Relaxed structures: TiMo

Films of TiMo with (100) faces were cut to different thicknesses. Each has the bulk's composition, and bare surfaces. The in-plane lattice was held at the bulk's, and all atoms relaxed.

The (100) surface of TiMo (Cmmm), 14.3 Å film, relaxed in PBE (Quantum ESPRESSO):
18
Lattice="4.3074 0 0 0 4.6695 0 0 0 25.6972" pbc="T T F"
Ti 2.154 0 6.554
Mo 0 2.335 6.696
Mo 0 0 8.021
Ti 2.154 2.335 8.111
Ti 2.154 0 9.659
Mo 0 2.335 9.684
Mo 0 0 11.26
Ti 2.154 2.335 11.274
Ti 2.154 0 12.849
Mo 0 2.335 12.849
Mo 0 0 14.437
Ti 2.154 2.335 14.423
Ti 2.154 0 16.039
Mo 0 2.335 16.013
Ti 2.154 2.335 17.586
Mo 0 0 17.676
Mo 0 2.335 19.002
Ti 2.154 0 19.143
